Relaxed structures: Pb4SnSe3Te2

In Pb4SnSe3Te2, a fraction x of the Se atoms was replaced by S. Every composition used one cell of 20 atoms with 6 of these sites, and the atoms and the lattice relaxed.

Pb4SnSe3Te2 (I4mm), relaxed in r2SCAN (VASP):
{"group": "I4mm", "cell": {"a": 4.471, "c": 31.53}, "sites": [["Pb", "2a", 0, 0, 0.1981], ["Pb", "2a", 0, 0, 0.4079], ["Pb", "2a", 0, 0, 0.6011], ["Pb", "2a", 0, 0, 0.7985], ["Se", "2a", 0, 0, 0.0953], ["Se", "2a", 0, 0, 0.5019], ["Se", "2a", 0, 0, 0.6957], ["Sn", "2a", 0, 0, 0.0054], ["Te", "2a", 0, 0, 0.297], ["Te", "2a", 0, 0, 0.899]]}

Pb4SnSe2STe2 (Amm2), unstable to distortion according to a learned potential, relaxed in PBEsol (VASP):
{"group": "Amm2", "cell": {"a": 6.209, "b": 6.21, "c": 30.757}, "sites": [["Pb", "2a", 0, 0, 0.2038], ["Pb", "2a", 0, 0, 0.4027], ["Pb", "2a", 0, 0, 0.59], ["Pb", "2a", 0, 0, 0.8019], ["Pb", "2b", 0.5, 0, 0.094], ["Pb", "2b", 0.5, 0, 0.3032], ["Pb", "2b", 0.5, 0, 0.7075], ["Pb", "2b", 0.5, 0, 0.8972], ["S", "2a", 0, 0, 0.4973], ["S", "2b", 0.5, 0, 0.8029], ["Se", "2a", 0, 0, 0.3034], ["Se", "2a", 0, 0, 0.9023], ["Se", "2b", 0.5, 0, 0.403], ["Se", "2b", 0.5, 0, 0.9969], ["Sn", "2a", 0, 0, 0.9961], ["Sn", "2b", 0.5, 0, 0.4973], ["Te", "2a", 0, 0, 0.0993], ["Te", "2a", 0, 0, 0.6993], ["Te", "2b", 0.5, 0, 0.2008], ["Te", "2b", 0.5, 0, 0.601]]}

Pb8Sn2Se3S3Te4 (Amm2), unstable to distortion according to a learned potential, relaxed in PBEsol (VASP):
{"group": "Amm2", "cell": {"a": 6.19, "b": 6.19, "c": 30.651}, "sites": [["Pb", "2a", 0, 0, 0.1967], ["Pb", "2a", 0, 0, 0.4058], ["Pb", "2a", 0, 0, 0.6024], ["Pb", "2a", 0, 0, 0.7929], ["Pb", "2b", 0.5, 0, 0.0995], ["Pb", "2b", 0.5, 0, 0.2915], ["Pb", "2b", 0.5, 0, 0.6978], ["Pb", "2b", 0.5, 0, 0.9107], ["S", "2a", 0, 0, 0.6975], ["S", "2b", 0.5, 0, 0.0038], ["S", "2b", 0.5, 0, 0.1963], ["Se", "2a", 0, 0, 0.0978], ["Se", "2a", 0, 0, 0.5032], ["Se", "2b", 0.5, 0, 0.5981], ["Sn", "2a", 0, 0, 0.0029], ["Sn", "2b", 0.5, 0, 0.5029], ["Te", "2a", 0, 0, 0.2997], ["Te", "2a", 0, 0, 0.8997], ["Te", "2b", 0.5, 0, 0.3994], ["Te", "2b", 0.5, 0, 0.8014]]}

Pb8Sn2SeS5Te4 (Amm2), unstable to distortion according to a learned potential, relaxed in PBEsol (VASP):
{"group": "Amm2", "cell": {"a": 6.157, "b": 6.157, "c": 30.486}, "sites": [["Pb", "2a", 0, 0, 0.1981], ["Pb", "2a", 0, 0, 0.411], ["Pb", "2a", 0, 0, 0.6002], ["Pb", "2a", 0, 0, 0.7917], ["Pb", "2b", 0.5, 0, 0.1006], ["Pb", "2b", 0.5, 0, 0.2932], ["Pb", "2b", 0.5, 0, 0.6959], ["Pb", "2b", 0.5, 0, 0.9108], ["S", "2a", 0, 0, 0.5044], ["S", "2a", 0, 0, 0.6955], ["S", "2b", 0.5, 0, 0.0041], ["S", "2b", 0.5, 0, 0.1957], ["S", "2b", 0.5, 0, 0.5961], ["Se", "2a", 0, 0, 0.0969], ["Sn", "2a", 0, 0, 0.0031], ["Sn", "2b", 0.5, 0, 0.5068], ["Te", "2a", 0, 0, 0.3008], ["Te", "2a", 0, 0, 0.8979], ["Te", "2b", 0.5, 0, 0.3987], ["Te", "2b", 0.5, 0, 0.7987]]}

Pb4SnS3Te2 (I4mm), relaxed in r2SCAN (VASP):
{"group": "I4mm", "cell": {"a": 4.394, "c": 31.348}, "sites": [["Pb", "2a", 0, 0, 0.196], ["Pb", "2a", 0, 0, 0.4153], ["Pb", "2a", 0, 0, 0.6021], ["Pb", "2a", 0, 0, 0.7969], ["S", "2a", 0, 0, 0.0933], ["S", "2a", 0, 0, 0.5052], ["S", "2a", 0, 0, 0.6922], ["Sn", "2a", 0, 0, 0.0097], ["Te", "2a", 0, 0, 0.2932], ["Te", "2a", 0, 0, 0.8962]]}

Pb4SnS3Te2 (I4mm), relaxed in PBEsol (VASP):
{"group": "I4mm", "cell": {"a": 4.342, "c": 30.399}, "sites": [["Pb", "2a", 0, 0, 0.1962], ["Pb", "2a", 0, 0, 0.4111], ["Pb", "2a", 0, 0, 0.6004], ["Pb", "2a", 0, 0, 0.7928], ["S", "2a", 0, 0, 0.096], ["S", "2a", 0, 0, 0.5047], ["S", "2a", 0, 0, 0.6952], ["Sn", "2a", 0, 0, 0.0066], ["Te", "2a", 0, 0, 0.2989], ["Te", "2a", 0, 0, 0.8982]]}
